Crystal record: AlIn3GaP5 (Pm)

This crystal was built from In4GaP5 (R3m; itself made from InP by substitution) by replacing 25% of the In by Al in an ordered pattern.

Structure relaxed by PBE in a DFT program. Also run on that structure: the hybrid HSE03. Relaxed separately: the machine-learned potential MACE-MPA-0+D3(BJ).

Computing times, on virtual CPUs of a shared Intel Xeon (Granite Rapids) server
Method | k-points | One run
PBE | 6×3×2 | 5 min on 1 CPU
r2SCAN+D3(BJ)-ATM | 6×3×2 | 95 s on 2 CPUs
HSE03 | 3×2×1 | 6.6 min on 1 CPU
MACE-MPA-0+D3(BJ) | n/a | under 1 s on 1 CPU
One run is the wall time to compute the 20-atom cell from scratch, at fixed geometry with those k-points, plus any analysis of its bands, orbitals and charges, which differs between methods.

The formation energy's elemental references include orthorhombic P.

Property | PBE | HSE03 | MACE-MPA-0+D3(BJ)
Band gap (eV) | 0.75 | 1.40 | n/a
Formation energy (eV/atom) | −0.334 | n/a | −0.282
Volume per atom (Å³) | 24.10 | n/a | 23.56
Bulk modulus (GPa) | n/a | n/a | 81

In PBE the gap is direct in this ordered cell; the valence edge is mainly P p; the conduction edge is mainly P s and Ga s. The tight-binding model GFN1-xTB has no result, as it failed a test of convergence.

At 0 K, MACE-MPA-0+D3(BJ) finds no imaginary vibration in a supercell of 40 atoms. Its PBE energy of mixing from In4GaP5 and Al4GaP5 in the R3m structure is +8 meV/atom.

The crystal is monoclinic (Pm). Its primitive cell in POSCAR format:
AlIn3GaP5
1.0
-2.0421 -3.537 0
-6.1254 3.5365 0.0004
2.0427 -1.1794 -16.6873
P Ga Al In
10 2 2 6
Direct
0 0.9507 0.8491
0.5 0.4472 0.8427
0.5 0.0518 0.6588
0 0.5548 0.6602
0 0.1646 0.449
0.5 0.6353 0.4501
0 0.7495 0.2458
0.5 0.2512 0.2603
0.5 0.8641 0.0393
0 0.3303 0.0466
0.5 0.0993 0.8021
0 0.6027 0.8022
0 0.999 0.9932
0.5 0.3004 0.4031
0.5 0.4977 0.9963
0 0.2032 0.604
0.5 0.6996 0.6037
0 0.8014 0.3991
0.5 0.9046 0.1938
0 0.3928 0.2007